Relaxed structures: Ga6PAs5

In Ga6PAs5, one As atom in 15 (site 2 of 2) was replaced by S or Sn. All runs used one cell of 36 atoms, in which the atoms and the lattice relaxed.

Ga6PAs5 (P31m), relaxed in r2SCAN+D3(BJ)-ATM:
{"group": "P31m", "cell": {"a": 6.848, "c": 6.515}, "sites": [["As", "2b", "1/3", "2/3", 0.8739], ["As", "3c", 0, 0.3305, 0.3738], ["Ga", "1a", 0, 0, 0.5108], ["Ga", "2b", "1/3", "2/3", 0.4983], ["Ga", "3c", 0, 0.3246, 0.9976], ["P", "1a", 0, 0, 0.8745]]}

S substituting for As (site 2 of 2) in Ga6PAs5 (P31m), 1 in 15, relaxed in r2SCAN:
{"group": "R3", "cell": {"a": 11.964, "c": 19.506}, "sites": [["As", "3a", 0, 0, 0.0412], ["As", "3a", 0, 0, 0.3757], ["As", "9b", 0.0016, 0.6671, 0.7086], ["As", "9b", 0.2205, 0.4435, 0.5396], ["As", "9b", 0.2205, 0.4442, 0.8753], ["As", "9b", 0.221, 0.4446, 0.2095], ["Ga", "3a", 0, 0, 0.1673], ["Ga", "3a", 0, 0, 0.5013], ["Ga", "3a", 0, 0, 0.8341], ["Ga", "9b", 0.0004, 0.6679, 0.168], ["Ga", "9b", 0.0005, 0.3345, 0.8304], ["Ga", "9b", 0.2151, 0.4381, 0.3354], ["Ga", "9b", 0.2164, 0.4421, 0.0012], ["Ga", "9b", 0.2169, 0.4428, 0.6664], ["P", "9b", 0.0013, 0.334, 0.7084], ["S", "3a", 0, 0, 0.7081]]}

S substituting for As (site 2 of 2) in Ga6PAs5 (P31m), 1 in 15, relaxed in PBEsol:
{"group": "R3", "cell": {"a": 11.949, "c": 19.442}, "sites": [["As", "3a", 0, 0, 0.3745], ["As", "3a", 0, 0, 0.7091], ["As", "9b", 0.0018, 0.667, 0.0419], ["As", "9b", 0.2204, 0.4434, 0.8726], ["As", "9b", 0.2204, 0.4442, 0.2086], ["As", "9b", 0.221, 0.4447, 0.5429], ["Ga", "3a", 0, 0, 0.167], ["Ga", "3a", 0, 0, 0.5008], ["Ga", "3a", 0, 0, 0.8348], ["Ga", "9b", 0.0005, 0.6682, 0.5015], ["Ga", "9b", 0.0006, 0.3348, 0.1637], ["Ga", "9b", 0.2152, 0.4384, 0.6692], ["Ga", "9b", 0.2162, 0.4421, 0.3346], ["Ga", "9b", 0.2168, 0.443, 0.9995], ["P", "9b", 0.0015, 0.3342, 0.0417], ["S", "3a", 0, 0, 0.0411]]}

S substituting for As (site 2 of 2) in Ga6PAs5 (P31m), 1 in 15, relaxed in r2SCAN+D3(BJ)-ATM:
{"group": "R3", "cell": {"a": 11.918, "c": 19.425}, "sites": [["As", "3a", 0, 0, 0.0412], ["As", "3a", 0, 0, 0.3758], ["As", "9b", 0.0016, 0.6671, 0.7086], ["As", "9b", 0.2205, 0.4435, 0.5396], ["As", "9b", 0.2205, 0.4442, 0.8753], ["As", "9b", 0.221, 0.4446, 0.2096], ["Ga", "3a", 0, 0, 0.1673], ["Ga", "3a", 0, 0, 0.5014], ["Ga", "3a", 0, 0, 0.834], ["Ga", "9b", 0.0004, 0.6679, 0.168], ["Ga", "9b", 0.0005, 0.3345, 0.8304], ["Ga", "9b", 0.2151, 0.4382, 0.3355], ["Ga", "9b", 0.2164, 0.4421, 0.0012], ["Ga", "9b", 0.2169, 0.4428, 0.6663], ["P", "9b", 0.0013, 0.334, 0.7084], ["S", "3a", 0, 0, 0.708]]}

Sn substituting for As (site 2 of 2) in Ga6PAs5 (P31m), 1 in 15, relaxed in r2SCAN:
{"group": "R3", "cell": {"a": 11.958, "c": 19.72}, "sites": [["As", "3a", 0, 0, 0.3752], ["As", "3a", 0, 0, 0.7087], ["As", "9b", 0.0003, 0.668, 0.7086], ["As", "9b", 0.2192, 0.441, 0.5405], ["As", "9b", 0.2195, 0.442, 0.8775], ["As", "9b", 0.2203, 0.4433, 0.2086], ["Ga", "3a", 0, 0, 0.1724], ["Ga", "3a", 0, 0, 0.5003], ["Ga", "3a", 0, 0, 0.8343], ["Ga", "9b", 0.0011, 0.3341, 0.8292], ["Ga", "9b", 0.0013, 0.6669, 0.8333], ["Ga", "9b", 0.2116, 0.434, 0.665], ["Ga", "9b", 0.2154, 0.4396, 0.0021], ["Ga", "9b", 0.2169, 0.4411, 0.3342], ["P", "9b", 0.0024, 0.3345, 0.3751], ["Sn", "3a", 0, 0, 0.0426]]}

Sn substituting for As (site 2 of 2) in Ga6PAs5 (P31m), 1 in 15, relaxed in PBEsol:
{"group": "R3", "cell": {"a": 11.938, "c": 19.669}, "sites": [["As", "3a", 0, 0, 0.0417], ["As", "3a", 0, 0, 0.3755], ["As", "9b", 0.0006, 0.6681, 0.3752], ["As", "9b", 0.219, 0.4409, 0.2071], ["As", "9b", 0.2195, 0.4421, 0.5442], ["As", "9b", 0.2203, 0.4433, 0.8753], ["Ga", "3a", 0, 0, 0.167], ["Ga", "3a", 0, 0, 0.5012], ["Ga", "3a", 0, 0, 0.8392], ["Ga", "9b", 0.0012, 0.3343, 0.4957], ["Ga", "9b", 0.0014, 0.6669, 0.5], ["Ga", "9b", 0.2115, 0.4341, 0.3317], ["Ga", "9b", 0.2152, 0.4394, 0.6689], ["Ga", "9b", 0.2168, 0.4411, 0.001], ["P", "9b", 0.0024, 0.3345, 0.0417], ["Sn", "3a", 0, 0, 0.7093]]}

Sn substituting for As (site 2 of 2) in Ga6PAs5 (P31m), 1 in 15, relaxed in r2SCAN+D3(BJ)-ATM:
{"group": "R3", "cell": {"a": 11.912, "c": 19.647}, "sites": [["As", "3a", 0, 0, 0.0419], ["As", "3a", 0, 0, 0.3754], ["As", "9b", 0.0003, 0.668, 0.3752], ["As", "9b", 0.2191, 0.441, 0.2072], ["As", "9b", 0.2195, 0.442, 0.5442], ["As", "9b", 0.2203, 0.4433, 0.8753], ["Ga", "3a", 0, 0, 0.167], ["Ga", "3a", 0, 0, 0.501], ["Ga", "3a", 0, 0, 0.8392], ["Ga", "9b", 0.0011, 0.3342, 0.4959], ["Ga", "9b", 0.0013, 0.6669, 0.5], ["Ga", "9b", 0.2116, 0.434, 0.3316], ["Ga", "9b", 0.2154, 0.4396, 0.6688], ["Ga", "9b", 0.2169, 0.4412, 0.0008], ["P", "9b", 0.0024, 0.3345, 0.0418], ["Sn", "3a", 0, 0, 0.7093]]}
